Relaxed structures: In3GaAs4

In In3GaAs4, every As atom was replaced by N, P or Sb. Each began in the structure of In3GaAs4, and the atoms and the lattice relaxed within its symmetry.

In3GaN4 (Amm2), relaxed in PBEsol:
{"group": "Amm2", "cell": {"a": 3.433, "b": 6.887, "c": 9.758}, "sites": [["Ga", "2b", 0.5, 0, 0.8738], ["In", "2b", 0.5, 0, 0.3742], ["In", "4d", 0, 0.2495, 0.1251], ["N", "2a", 0, 0, 0.5002], ["N", "2a", 0, 0, 0.9859], ["N", "4e", 0.5, 0.2346, 0.7579]]}

In3GaP4 (Amm2), held on the lattice of In3GaAs4, relaxed in PBEsol:
{"group": "Amm2", "cell": {"a": 4.228, "b": 8.467, "c": 11.972}, "sites": [["Ga", "2b", 0.5, 0, 0.874], ["In", "2b", 0.5, 0, 0.375], ["In", "4d", 0, 0.2496, 0.6251], ["P", "2a", 0, 0, 0.4999], ["P", "2a", 0, 0, 0.9909], ["P", "4e", 0.5, 0.2401, 0.7551]]}
